Relaxed structures from a DFT study of Ca on C's site in C (Fd-3m)

They can include metastable forms and reference structures, such as a clean host or a free molecule. Learned potentials proposed many of the starting structures, and made any amorphous part.

A periodic cell (C127Ca, charge +4), relaxed in HSE06:
128
Lattice="7.1195 -7.1195 0 7.1195 0 7.1195 0 -7.1195 7.1195" pbc="T T T"
C 4.862 -3.964 1.366
C 3.155 -2.258 1.367
C 6.405 -5.475 1.635
C 1.62 -0.706 1.601
C 7.575 -8.466 2.243
C 3.99 -4.884 2.235
C 2.234 -3.128 2.233
C 5.764 -6.651 2.258
C 6.689 -7.547 3.134
C 8.45 -5.784 3.136
C 3.119 -4.001 3.118
C 4.901 -2.22 3.118
C 4.863 -5.752 3.155
C 6.655 -3.959 3.16
C 1.37 -2.255 3.153
C 3.155 -0.471 3.156
C 7.552 -10.231 4.009
C 5.787 -8.45 4.008
C 9.353 -8.455 4.026
C 4.004 -6.683 4.012
C 7.569 -6.668 4.021
C 2.232 -4.887 3.993
C 5.783 -4.883 4.028
C 4.009 -3.111 4.009
C 6.68 -9.336 4.901
C 4.903 -7.559 4.902
C 8.46 -7.56 4.908
C 3.152 -5.752 4.864
C 6.679 -5.78 4.908
C 10.237 -5.781 4.902
C 1.369 -3.968 4.865
C 4.9 -4.002 4.9
C 8.46 -4.004 4.901
C 6.656 -2.262 4.857
C 3.119 -2.221 4.899
C 4.862 -0.47 4.861
C 7.569 -11.998 5.777
C 5.787 -10.229 5.787
C 9.352 -10.215 5.784
C 4.011 -8.452 5.786
C 11.11 -8.457 5.782
C 7.567 -8.448 5.791
C 2.243 -6.673 5.775
C 5.791 -6.671 5.79
C 9.346 -6.669 5.791
C 4.023 -4.886 5.784
C 7.57 -4.893 5.791
C 5.784 -3.13 5.781
C 1.604 -5.525 6.423
C 6.407 -0.739 6.376
C 3.153 -3.965 6.649
C 4.862 -2.258 6.65
C 6.687 -11.103 6.691
C 4.903 -9.337 6.679
C 8.46 -9.331 6.678
C 3.137 -7.552 6.688
C 6.681 -7.558 6.68
C 10.231 -7.561 6.678
C 4.908 -5.78 6.678
C 8.459 -5.782 6.68
C 12.008 -5.79 6.688
C 6.679 -4.01 6.677
C 10.238 -4.005 6.678
C 8.451 -2.24 6.682
C 12.882 -8.483 7.549
Ca 7.47 -13.804 7.587
C 5.763 -11.977 7.583
C 9.365 -11.994 7.569
C 4.005 -10.227 7.555
C 7.569 -10.216 7.57
C 11.124 -10.235 7.581
C 2.25 -8.469 7.568
C 5.791 -8.448 7.567
C 9.346 -8.447 7.569
C 4.022 -6.671 7.568
C 7.569 -6.67 7.568
C 11.118 -6.67 7.567
C 5.791 -4.893 7.569
C 9.347 -4.893 7.567
C 7.569 -3.124 7.566
C 12.009 -7.55 8.446
C 3.137 -5.79 8.449
C 6.689 -2.237 8.444
C 8.45 -11.101 8.454
C 6.679 -9.33 8.459
C 10.238 -9.336 8.457
C 4.909 -7.561 8.458
C 8.459 -7.558 8.456
C 6.681 -5.782 8.456
C 10.231 -5.78 8.458
C 4.903 -4.005 8.457
C 8.46 -4.01 8.457
C 11.13 -12.008 9.349
C 9.351 -10.226 9.35
C 12.907 -10.23 9.348
C 11.131 -8.451 9.348
C 7.57 -8.448 9.345
C 5.791 -6.67 9.345
C 9.347 -6.672 9.345
C 7.567 -4.893 9.346
C 9.369 -13.79 9.365
C 7.562 -11.97 9.385
C 5.783 -10.21 9.355
C 4.025 -8.456 9.352
C 10.239 -11.121 10.237
C 8.46 -9.337 10.234
C 12.022 -9.339 10.236
C 6.68 -7.562 10.228
C 10.238 -7.56 10.234
C 4.903 -5.781 10.234
C 8.459 -5.781 10.229
C 6.68 -4.004 10.234
C 11.125 -13.776 11.125
C 9.351 -12.008 11.13
C 12.906 -12.009 11.127
C 7.581 -10.23 11.128
C 11.129 -10.23 11.127
C 5.784 -8.458 11.109
C 9.351 -8.453 11.124
C 7.569 -6.673 11.115
C 12.021 -11.121 12.018
C 10.24 -9.34 12.018
C 8.451 -7.558 11.999
C 6.687 -5.793 12.001
C 12.885 -13.805 12.877
C 11.13 -12.009 12.906
C 9.351 -10.234 12.905
C 7.564 -8.487 12.87

A periodic cell (C127Ca, charge +3, net moment 1 μB), relaxed in HSE06:
128
Lattice="7.1195 -7.1195 0 7.1195 0 7.1195 0 -7.1195 7.1195" pbc="T T T"
C 3.147 -2.25 1.346
C 4.861 -3.963 1.362
C 6.408 -5.466 1.648
C 1.594 -0.673 1.568
C 3.989 -4.882 2.237
C 2.229 -3.122 2.231
C 7.582 -8.477 2.254
C 5.766 -6.65 2.264
C 6.69 -7.55 3.133
C 8.457 -5.782 3.136
C 3.11 -3.999 3.121
C 1.344 -2.247 3.145
C 4.892 -2.217 3.114
C 3.147 -0.448 3.147
C 4.861 -5.758 3.156
C 6.654 -3.96 3.159
C 7.563 -10.231 4.009
C 5.79 -8.45 4.01
C 9.348 -8.453 4.019
C 4.008 -6.679 4.01
C 7.57 -6.667 4.02
C 2.228 -4.889 3.998
C 5.78 -4.884 4.029
C 4.005 -3.111 4.009
C 6.683 -9.338 4.9
C 4.905 -7.56 4.9
C 8.46 -7.56 4.906
C 3.145 -5.774 4.871
C 6.679 -5.779 4.907
C 10.241 -5.782 4.903
C 1.344 -3.976 4.873
C 4.892 -4.005 4.903
C 8.461 -4.004 4.902
C 6.654 -2.261 4.858
C 3.111 -2.223 4.897
C 4.861 -0.464 4.861
C 7.579 -11.985 5.764
C 5.79 -10.228 5.788
C 9.348 -10.22 5.786
C 4.014 -8.452 5.786
C 11.108 -8.459 5.78
C 7.568 -8.447 5.791
C 2.26 -6.671 5.763
C 5.791 -6.671 5.791
C 9.347 -6.67 5.791
C 4.017 -4.891 5.788
C 7.57 -4.893 5.791
C 5.78 -3.132 5.782
C 6.409 -0.751 6.365
C 1.581 -5.557 6.456
C 6.689 -11.105 6.687
C 4.905 -9.338 6.679
C 8.46 -9.333 6.679
C 3.137 -7.558 6.681
C 6.681 -7.559 6.679
C 10.232 -7.562 6.677
C 4.906 -5.781 6.678
C 8.459 -5.782 6.68
C 12.012 -5.792 6.69
C 3.145 -3.973 6.671
C 6.679 -4.009 6.677
C 10.241 -4.006 6.68
C 4.861 -2.259 6.655
C 8.458 -2.239 6.68
C 12.885 -8.486 7.548
Ca 7.423 -13.802 7.582
C 5.767 -11.974 7.586
C 9.38 -11.984 7.568
C 4.009 -10.23 7.56
C 7.57 -10.218 7.571
C 11.128 -10.232 7.576
C 2.263 -8.479 7.568
C 5.791 -8.447 7.568
C 9.347 -8.447 7.569
C 4.019 -6.671 7.568
C 7.569 -6.671 7.568
C 11.12 -6.67 7.568
C 5.791 -4.894 7.568
C 9.347 -4.894 7.567
C 7.57 -3.123 7.565
C 12.012 -7.548 8.445
C 6.69 -2.236 8.448
C 8.457 -11.102 8.456
C 6.679 -9.332 8.459
C 10.241 -9.335 8.456
C 4.906 -7.56 8.458
C 8.459 -7.559 8.456
C 3.137 -5.783 8.455
C 6.681 -5.782 8.457
C 10.232 -5.779 8.459
C 4.905 -4.003 8.457
C 8.46 -4.008 8.457
C 11.134 -12.008 9.35
C 12.909 -10.232 9.348
C 4.018 -8.451 9.348
C 11.133 -8.45 9.348
C 7.569 -8.448 9.345
C 5.791 -6.67 9.345
C 9.347 -6.671 9.345
C 7.568 -4.894 9.345
C 9.382 -13.79 9.374
C 7.572 -11.97 9.387
C 5.78 -10.209 9.355
C 9.354 -10.225 9.35
C 10.243 -11.12 10.238
C 8.461 -9.337 10.234
C 12.025 -9.338 10.236
C 6.679 -7.562 10.229
C 10.241 -7.559 10.233
C 4.905 -5.781 10.235
C 8.46 -5.781 10.231
C 6.683 -4.003 10.235
C 11.128 -13.781 11.127
C 9.354 -12.007 11.132
C 12.909 -12.01 11.125
C 7.582 -10.23 11.128
C 11.132 -10.23 11.127
C 5.78 -8.457 11.107
C 9.354 -8.453 11.123
C 7.57 -6.673 11.116
C 12.025 -11.121 12.019
C 10.243 -9.34 12.017
C 8.457 -7.559 12
C 6.689 -5.79 12.003
C 12.887 -13.808 12.872
C 11.133 -12.01 12.907
C 9.355 -10.235 12.904
C 7.573 -8.489 12.868

A periodic cell (C127Ca, net moment 2 μB), relaxed in HSE06:
128
Lattice="7.1195 -7.1195 0 7.1195 0 7.1195 0 -7.1195 7.1195" pbc="T T T"
Ca 7.357 -6.837 0.601
C 4.882 -3.957 1.316
C 3.166 -2.241 1.317
C 6.451 -5.463 1.584
C 1.648 -0.678 1.563
C 7.622 -8.481 2.248
C 4.008 -4.874 2.214
C 2.249 -3.116 2.212
C 5.762 -6.614 2.254
C 6.708 -7.536 3.104
C 4.88 -5.766 3.133
C 8.474 -5.769 3.103
C 3.129 -3.996 3.103
C 6.699 -3.955 3.133
C 1.361 -2.243 3.13
C 4.916 -2.21 3.096
C 3.166 -0.43 3.127
C 7.586 -10.228 3.994
C 5.809 -8.436 3.984
C 9.369 -8.445 4.002
C 4.017 -6.658 3.994
C 7.588 -6.655 3.995
C 2.241 -4.885 3.99
C 5.798 -4.874 4.003
C 4.022 -3.103 3.99
C 6.699 -2.247 4.841
C 4.882 -0.43 4.843
C 6.699 -9.329 4.877
C 8.477 -7.55 4.883
C 4.918 -7.548 4.876
C 3.146 -5.782 4.868
C 6.695 -5.768 4.883
C 10.257 -5.77 4.878
C 1.345 -3.983 4.869
C 4.91 -3.998 4.883
C 8.478 -3.991 4.877
C 3.129 -2.217 4.882
C 7.606 -11.992 5.759
C 5.808 -10.217 5.768
C 9.36 -10.223 5.77
C 4.029 -8.438 5.766
C 7.585 -8.439 5.77
C 11.127 -8.447 5.76
C 5.806 -6.66 5.768
C 9.364 -6.659 5.768
C 2.257 -6.64 5.756
C 4.021 -4.884 5.77
C 7.586 -4.881 5.768
C 5.798 -3.118 5.76
C 6.448 -0.702 6.348
C 1.475 -5.662 6.55
C 6.701 -11.104 6.66
C 4.919 -9.328 6.655
C 8.476 -9.329 6.659
C 10.251 -7.551 6.655
C 3.144 -7.546 6.655
C 6.697 -7.549 6.657
C 4.918 -5.771 6.657
C 8.476 -5.771 6.657
C 12.036 -5.775 6.662
C 3.146 -3.981 6.668
C 6.695 -3.997 6.654
C 10.257 -3.991 6.657
C 4.879 -2.248 6.652
C 8.474 -2.217 6.656
C 9.377 -11.988 7.527
C 4.023 -10.218 7.545
C 7.584 -10.216 7.549
C 11.136 -10.228 7.544
C 12.881 -8.488 7.502
C 5.807 -8.439 7.546
C 9.363 -8.439 7.547
C 4.029 -6.66 7.547
C 7.585 -6.66 7.547
C 11.139 -6.657 7.543
C 5.805 -4.883 7.546
C 9.364 -4.882 7.546
C 7.588 -3.109 7.542
C 5.771 -11.949 7.566
C 2.289 -8.472 7.553
C 8.477 -11.102 8.435
C 6.696 -9.325 8.438
C 10.258 -9.328 8.434
C 4.921 -7.55 8.436
C 8.476 -7.55 8.437
C 12.033 -7.537 8.424
C 3.144 -5.769 8.432
C 6.697 -5.771 8.436
C 10.251 -5.769 8.438
C 4.918 -3.99 8.435
C 8.478 -3.997 8.437
C 6.708 -2.218 8.422
C 11.148 -11.999 9.325
C 5.8 -10.205 9.332
C 9.367 -10.216 9.325
C 12.928 -10.218 9.322
C 4.038 -8.443 9.33
C 7.585 -8.438 9.325
C 11.15 -8.437 9.322
C 5.806 -6.66 9.325
C 9.363 -6.661 9.326
C 7.585 -4.883 9.326
C 9.408 -13.786 9.358
C 7.575 -11.946 9.369
C 10.259 -11.108 10.214
C 8.478 -9.328 10.214
C 12.042 -9.326 10.212
C 6.696 -7.551 10.211
C 10.258 -7.548 10.214
C 4.919 -5.769 10.215
C 8.476 -5.772 10.216
C 6.699 -3.991 10.215
C 11.143 -13.778 11.104
C 9.368 -11.998 11.107
C 12.927 -12.001 11.105
C 7.586 -10.219 11.106
C 11.148 -10.218 11.105
C 5.799 -8.445 11.091
C 9.367 -8.439 11.102
C 7.585 -6.663 11.103
C 12.041 -11.109 11.996
C 10.259 -9.328 11.994
C 8.477 -7.549 11.989
C 6.702 -5.774 11.991
C 12.89 -13.799 12.836
C 7.576 -8.483 12.832
C 11.148 -11.999 12.885
C 9.368 -10.222 12.884

A periodic cell (C127Ca, charge +2, net moment 2 μB), relaxed in DD-RSH-CAM:
128
Lattice="7.1195 -7.1195 0 7.1195 0 7.1195 0 -7.1195 7.1195" pbc="T T T"
C 4.86 -3.967 1.343
C 3.141 -2.25 1.337
C 1.574 -0.658 1.54
C 6.42 -5.473 1.643
C 7.578 -8.478 2.245
C 3.986 -4.888 2.23
C 2.225 -3.123 2.224
C 5.752 -6.648 2.27
C 6.685 -7.553 3.124
C 8.454 -5.784 3.127
C 3.111 -4.003 3.115
C 1.341 -2.248 3.136
C 4.892 -2.22 3.109
C 3.141 -0.448 3.137
C 4.861 -5.774 3.15
C 6.669 -3.963 3.155
C 7.562 -10.234 4.003
C 5.786 -8.453 4.004
C 9.345 -8.456 4.012
C 4.002 -6.679 4.007
C 7.567 -6.671 4.013
C 2.225 -4.893 3.994
C 5.779 -4.889 4.024
C 4.004 -3.115 4.003
C 6.679 -9.343 4.894
C 4.899 -7.564 4.895
C 8.457 -7.564 4.899
C 3.141 -5.781 4.869
C 6.677 -5.783 4.902
C 10.239 -5.786 4.896
C 1.341 -3.982 4.869
C 4.892 -4.009 4.898
C 8.46 -4.008 4.894
C 6.67 -2.266 4.851
C 3.112 -2.227 4.891
C 4.862 -0.453 4.857
C 7.577 -11.993 5.759
C 5.786 -10.233 5.784
C 9.345 -10.226 5.781
C 4.01 -8.456 5.78
C 7.565 -8.453 5.785
C 11.106 -8.461 5.776
C 2.255 -6.677 5.757
C 5.788 -6.676 5.785
C 9.345 -6.674 5.784
C 4.012 -4.896 5.784
C 7.569 -4.897 5.785
C 5.779 -3.135 5.777
C 6.43 -0.751 6.366
C 1.571 -5.578 6.462
C 6.684 -11.112 6.684
C 4.899 -9.342 6.673
C 8.458 -9.339 6.673
C 3.131 -7.563 6.674
C 6.679 -7.563 6.674
C 10.232 -7.566 6.671
C 4.903 -5.786 6.673
C 8.458 -5.787 6.673
C 12.015 -5.796 6.684
C 3.14 -3.981 6.67
C 6.677 -4.014 6.67
C 10.239 -4.008 6.673
C 4.862 -2.261 6.664
C 8.456 -2.241 6.67
C 12.874 -8.502 7.536
Ca 7.366 -13.794 7.569
C 5.752 -11.966 7.588
C 9.375 -11.99 7.562
C 4.002 -10.231 7.558
C 7.567 -10.224 7.566
C 11.121 -10.238 7.565
C 2.256 -8.481 7.56
C 5.788 -8.453 7.561
C 9.345 -8.453 7.563
C 4.015 -6.675 7.562
C 7.567 -6.675 7.562
C 11.119 -6.674 7.562
C 5.788 -4.897 7.564
C 9.345 -4.897 7.561
C 7.568 -3.127 7.558
C 12.015 -7.553 8.441
C 3.13 -5.788 8.449
C 6.685 -2.238 8.44
C 8.455 -11.11 8.453
C 6.677 -9.335 8.454
C 10.239 -9.341 8.451
C 4.903 -7.564 8.451
C 8.458 -7.564 8.451
C 6.678 -5.787 8.45
C 10.231 -5.783 8.453
C 4.899 -4.008 8.451
C 8.458 -4.011 8.452
C 11.129 -12.014 9.343
C 5.779 -10.213 9.348
C 9.351 -10.229 9.344
C 12.907 -10.237 9.34
C 4.012 -8.453 9.341
C 7.569 -8.452 9.34
C 11.131 -8.453 9.341
C 5.788 -6.674 9.339
C 9.345 -6.676 9.34
C 7.565 -4.897 9.339
C 9.376 -13.795 9.367
C 7.566 -11.959 9.396
C 10.241 -11.124 10.232
C 8.46 -9.342 10.229
C 12.023 -9.343 10.229
C 6.677 -7.567 10.223
C 10.239 -7.563 10.228
C 4.899 -5.786 10.229
C 8.458 -5.785 10.226
C 6.68 -4.007 10.23
C 11.121 -13.791 11.119
C 9.351 -12.013 11.126
C 12.906 -12.016 11.12
C 7.572 -10.235 11.122
C 11.13 -10.235 11.121
C 5.779 -8.46 11.101
C 9.351 -8.457 11.116
C 7.568 -6.679 11.11
C 12.023 -11.127 12.014
C 10.241 -9.346 12.01
C 8.456 -7.567 11.996
C 6.685 -5.796 11.999
C 7.569 -8.51 12.846
C 12.874 -13.82 12.854
C 11.131 -12.015 12.903
C 9.351 -10.241 12.899

A periodic cell (C127Ca, charge +1, net moment 1 μB), relaxed in DD-RSH-CAM:
128
Lattice="7.1195 -7.1195 0 7.1195 0 7.1195 0 -7.1195 7.1195" pbc="T T T"
Ca 7.034 -6.674 0.444
C 4.855 -3.959 1.349
C 3.131 -2.234 1.326
C 1.504 -0.543 1.429
C 6.467 -5.452 1.666
C 7.591 -8.451 2.219
C 3.983 -4.883 2.235
C 2.223 -3.113 2.22
C 5.752 -6.621 2.298
C 6.691 -7.546 3.12
C 8.47 -5.78 3.127
C 3.103 -4.001 3.117
C 1.333 -2.232 3.119
C 4.888 -2.219 3.106
C 3.13 -0.438 3.121
C 4.855 -5.768 3.159
C 6.669 -3.96 3.157
C 7.571 -10.235 4.002
C 5.795 -8.45 4.002
C 9.342 -8.452 4.001
C 4 -6.674 4.013
C 7.574 -6.666 4.01
C 2.223 -4.897 4.004
C 5.777 -4.884 4.028
C 3.998 -3.115 4.002
C 6.669 -2.27 4.848
C 4.855 -0.462 4.846
C 6.686 -9.344 4.893
C 4.905 -7.564 4.893
C 8.46 -7.563 4.895
C 3.131 -5.792 4.884
C 6.681 -5.782 4.9
C 10.247 -5.787 4.896
C 1.333 -3.998 4.886
C 4.888 -4.011 4.898
C 8.467 -4.008 4.895
C 3.103 -2.229 4.888
C 7.591 -12.018 5.786
C 5.795 -10.235 5.787
C 9.343 -10.236 5.785
C 4.018 -8.456 5.782
C 7.57 -8.453 5.784
C 11.103 -8.467 5.77
C 2.254 -6.673 5.775
C 5.791 -6.675 5.785
C 9.349 -6.674 5.783
C 4.007 -4.9 5.787
C 7.571 -4.896 5.784
C 5.777 -3.14 5.772
C 6.467 -0.779 6.34
C 1.505 -5.686 6.575
C 6.691 -11.116 6.691
C 4.905 -9.344 6.673
C 8.461 -9.342 6.674
C 3.135 -7.568 6.67
C 6.683 -7.564 6.673
C 10.233 -7.568 6.67
C 4.904 -5.787 6.674
C 8.462 -5.785 6.673
C 12.02 -5.801 6.688
C 3.131 -3.996 6.679
C 6.681 -4.013 6.669
C 10.247 -4.009 6.675
C 4.854 -2.272 6.655
C 8.47 -2.24 6.668
C 12.87 -8.53 7.509
C 9.374 -12.006 7.561
C 5.751 -11.939 7.615
C 4 -10.224 7.563
C 7.574 -10.227 7.571
C 11.12 -10.245 7.561
C 2.254 -8.463 7.564
C 5.791 -8.452 7.562
C 9.349 -8.454 7.563
C 4.015 -6.675 7.562
C 7.571 -6.675 7.562
C 11.12 -6.675 7.562
C 5.791 -4.898 7.562
C 9.349 -4.896 7.561
C 7.574 -3.123 7.554
C 10.247 -9.341 8.45
C 12.02 -7.549 8.437
C 8.46 -4.008 8.45
C 6.691 -2.233 8.434
C 8.47 -11.109 8.457
C 6.681 -9.337 8.455
C 4.904 -7.563 8.45
C 8.462 -7.564 8.451
C 3.135 -5.782 8.455
C 6.683 -5.786 8.451
C 10.233 -5.782 8.455
C 4.905 -4.006 8.451
C 9.373 -13.796 9.349
C 11.137 -12.014 9.343
C 9.361 -10.227 9.344
C 12.915 -10.234 9.338
C 7.572 -8.453 9.341
C 11.141 -8.452 9.339
C 4.007 -8.45 9.337
C 5.791 -6.675 9.339
C 9.349 -6.676 9.341
C 7.57 -4.897 9.34
C 7.592 -11.949 9.407
C 5.777 -10.209 9.353
C 10.251 -11.123 10.234
C 8.467 -9.342 10.229
C 12.032 -9.342 10.229
C 6.681 -7.568 10.224
C 10.247 -7.562 10.228
C 4.905 -5.786 10.231
C 8.461 -5.787 10.229
C 6.686 -4.006 10.231
C 11.12 -13.795 11.111
C 9.36 -12.013 11.128
C 12.915 -12.019 11.123
C 7.577 -10.235 11.122
C 11.139 -10.234 11.122
C 5.777 -8.465 11.096
C 9.36 -8.457 11.115
C 7.574 -6.683 11.114
C 12.032 -11.128 12.015
C 10.251 -9.346 12.011
C 8.47 -7.569 11.998
C 6.691 -5.804 12.004
C 12.87 -13.848 12.826
C 7.592 -8.52 12.837
C 11.141 -12.017 12.904
C 9.36 -10.242 12.9

A periodic cell (C127Ca), relaxed in DD-RSH-CAM:
128
Lattice="7.1195 -7.1195 0 7.1195 0 7.1195 0 -7.1195 7.1195" pbc="T T T"
Ca 7.089 -6.665 0.432
C 4.878 -3.95 1.333
C 3.147 -2.224 1.309
C 1.49 -0.537 1.418
C 6.493 -5.444 1.647
C 7.621 -8.45 2.216
C 4.005 -4.871 2.221
C 2.242 -3.103 2.208
C 5.775 -6.612 2.28
C 6.711 -7.539 3.107
C 4.878 -5.76 3.142
C 8.49 -5.771 3.112
C 3.123 -3.99 3.103
C 6.691 -3.95 3.143
C 1.347 -2.224 3.11
C 4.906 -2.207 3.093
C 3.146 -0.422 3.109
C 7.591 -10.222 3.989
C 5.813 -8.437 3.99
C 9.361 -8.441 3.989
C 4.02 -6.66 3.998
C 7.592 -6.655 3.997
C 2.242 -4.885 3.99
C 5.796 -4.873 4.014
C 4.017 -3.103 3.989
C 6.691 -2.256 4.836
C 4.878 -0.447 4.837
C 6.704 -9.332 4.88
C 4.921 -7.552 4.881
C 8.479 -7.551 4.882
C 3.146 -5.784 4.87
C 6.699 -5.771 4.887
C 10.266 -5.776 4.883
C 1.347 -3.982 4.868
C 4.906 -4 4.886
C 8.486 -3.997 4.882
C 3.123 -2.216 4.876
C 7.62 -11.995 5.763
C 5.813 -10.222 5.774
C 9.361 -10.223 5.771
C 11.125 -8.454 5.758
C 4.03 -8.44 5.771
C 7.588 -8.44 5.771
C 5.807 -6.662 5.773
C 9.368 -6.662 5.77
C 2.263 -6.646 5.763
C 4.022 -4.887 5.774
C 7.589 -4.885 5.771
C 5.796 -3.127 5.759
C 6.494 -0.762 6.332
C 1.489 -5.671 6.56
C 4.878 -2.256 6.646
C 6.711 -11.104 6.672
C 4.921 -9.33 6.66
C 8.479 -9.33 6.661
C 3.14 -7.552 6.66
C 6.699 -7.552 6.66
C 10.253 -7.555 6.657
C 4.917 -5.775 6.661
C 8.48 -5.774 6.66
C 12.042 -5.789 6.675
C 3.147 -3.983 6.67
C 6.698 -4.001 6.657
C 10.266 -3.998 6.662
C 8.491 -2.228 6.658
C 9.383 -11.993 7.533
C 11.14 -10.231 7.546
C 12.895 -8.513 7.499
C 5.807 -8.439 7.55
C 9.367 -8.442 7.55
C 4.025 -6.663 7.549
C 7.588 -6.663 7.549
C 11.14 -6.663 7.549
C 5.807 -4.887 7.549
C 9.367 -4.884 7.549
C 7.592 -3.111 7.542
C 5.776 -11.933 7.599
C 4.021 -10.214 7.552
C 7.592 -10.215 7.556
C 2.265 -8.452 7.565
C 8.491 -11.098 8.441
C 6.699 -9.324 8.441
C 10.266 -9.328 8.436
C 4.918 -7.551 8.437
C 8.48 -7.552 8.438
C 12.042 -7.537 8.423
C 3.14 -5.774 8.438
C 6.699 -5.774 8.438
C 10.253 -5.77 8.442
C 4.921 -3.995 8.438
C 8.479 -3.996 8.438
C 6.711 -2.222 8.426
C 9.383 -13.799 9.335
C 11.149 -12.005 9.327
C 5.796 -10.198 9.339
C 9.378 -10.215 9.33
C 12.932 -10.223 9.324
C 4.022 -8.439 9.325
C 7.589 -8.441 9.327
C 11.16 -8.439 9.325
C 5.807 -6.663 9.326
C 9.367 -6.663 9.328
C 7.588 -4.885 9.327
C 7.612 -11.939 9.392
C 10.267 -11.112 10.22
C 8.486 -9.329 10.216
C 12.05 -9.33 10.216
C 6.698 -7.555 10.211
C 10.266 -7.55 10.215
C 4.921 -5.774 10.217
C 8.479 -5.774 10.216
C 6.704 -3.994 10.218
C 11.14 -13.785 11.1
C 9.377 -12.002 11.115
C 12.932 -12.008 11.109
C 7.595 -10.223 11.109
C 11.156 -10.223 11.109
C 5.796 -8.453 11.085
C 9.377 -8.443 11.103
C 7.592 -6.67 11.101
C 12.05 -11.115 12.002
C 10.268 -9.334 11.998
C 8.49 -7.554 11.986
C 6.712 -5.786 11.991
C 12.896 -13.833 12.819
C 7.613 -8.506 12.826
C 11.16 -12.006 12.892
C 9.378 -10.23 12.888

A periodic cell (C127Ca, charge -1, net moment 1 μB), relaxed in DD-RSH-CAM:
128
Lattice="7.1195 -7.1195 0 7.1195 0 7.1195 0 -7.1195 7.1195" pbc="T T T"
C 4.864 -3.968 1.333
C 3.137 -2.242 1.319
C 1.518 -0.585 1.468
C 6.428 -5.461 1.654
C 7.609 -8.468 2.233
C 3.99 -4.888 2.231
C 2.228 -3.118 2.22
C 5.75 -6.629 2.281
C 6.692 -7.552 3.114
C 8.466 -5.786 3.117
C 3.11 -4.005 3.114
C 1.331 -2.241 3.125
C 4.896 -2.221 3.106
C 3.136 -0.434 3.126
C 4.863 -5.784 3.151
C 6.69 -3.967 3.152
C 7.575 -10.236 4.002
C 5.796 -8.451 3.999
C 9.347 -8.455 4.003
C 4.003 -6.673 4.01
C 7.573 -6.67 4.005
C 2.227 -4.898 4.001
C 5.783 -4.888 4.021
C 4.004 -3.117 4.002
C 6.686 -9.346 4.892
C 4.904 -7.565 4.892
C 8.462 -7.565 4.893
C 3.134 -5.8 4.879
C 6.682 -5.784 4.897
C 10.247 -5.788 4.893
C 1.33 -3.994 4.878
C 4.895 -4.012 4.897
C 8.466 -4.008 4.892
C 6.69 -2.267 4.852
C 3.11 -2.228 4.89
C 4.865 -0.448 4.853
C 7.606 -12.006 5.771
C 5.796 -10.237 5.786
C 9.347 -10.236 5.782
C 4.014 -8.455 5.783
C 7.571 -8.455 5.783
C 11.11 -8.465 5.772
C 2.252 -6.657 5.769
C 5.791 -6.676 5.784
C 9.35 -6.676 5.782
C 4.009 -4.899 5.784
C 7.572 -4.898 5.783
C 5.783 -3.136 5.773
C 6.428 -0.77 6.347
C 1.504 -5.656 6.543
C 6.692 -11.123 6.684
C 4.904 -9.346 6.672
C 8.462 -9.345 6.673
C 3.126 -7.566 6.672
C 6.683 -7.566 6.672
C 10.237 -7.569 6.669
C 4.902 -5.788 6.673
C 8.463 -5.787 6.671
C 12.026 -5.799 6.684
C 3.134 -3.993 6.684
C 6.681 -4.013 6.669
C 10.247 -4.009 6.673
C 4.863 -2.266 6.669
C 8.467 -2.233 6.67
C 9.372 -12.003 7.542
C 12.87 -8.515 7.515
Ca 7.208 -13.812 7.577
C 5.753 -11.958 7.605
C 4.005 -10.23 7.566
C 7.573 -10.232 7.567
C 11.122 -10.244 7.557
C 2.257 -8.472 7.581
C 5.792 -8.454 7.562
C 9.35 -8.456 7.562
C 4.011 -6.676 7.561
C 7.571 -6.676 7.561
C 11.124 -6.676 7.561
C 5.791 -4.899 7.561
C 9.35 -4.897 7.561
C 7.573 -3.121 7.555
C 10.246 -9.345 8.449
C 4.903 -7.565 8.45
C 12.024 -7.553 8.438
C 8.462 -4.009 8.45
C 6.692 -2.23 8.437
C 8.466 -11.12 8.452
C 6.682 -9.341 8.453
C 8.463 -7.566 8.451
C 3.126 -5.787 8.451
C 6.682 -5.787 8.451
C 10.236 -5.784 8.454
C 4.904 -4.007 8.45
C 11.134 -12.018 9.339
C 5.784 -10.217 9.35
C 9.355 -10.232 9.341
C 12.916 -10.235 9.336
C 4.01 -8.454 9.339
C 7.572 -8.455 9.34
C 11.139 -8.453 9.338
C 5.791 -6.677 9.339
C 9.349 -6.677 9.341
C 7.571 -4.898 9.339
C 9.375 -13.817 9.356
C 7.57 -11.958 9.398
C 10.248 -11.126 10.231
C 8.466 -9.345 10.23
C 12.031 -9.343 10.228
C 6.682 -7.568 10.225
C 10.246 -7.565 10.23
C 4.904 -5.787 10.231
C 8.462 -5.788 10.23
C 6.686 -4.007 10.231
C 11.124 -13.8 11.114
C 9.355 -12.017 11.124
C 12.916 -12.021 11.123
C 7.573 -10.236 11.121
C 11.137 -10.236 11.121
C 5.784 -8.465 11.102
C 9.355 -8.456 11.118
C 7.573 -6.683 11.117
C 12.03 -11.129 12.014
C 10.248 -9.347 12.011
C 8.466 -7.568 12.006
C 6.692 -5.799 12.008
C 12.873 -13.84 12.843
C 7.57 -8.514 12.844
C 11.139 -12.02 12.905
C 9.355 -10.24 12.901
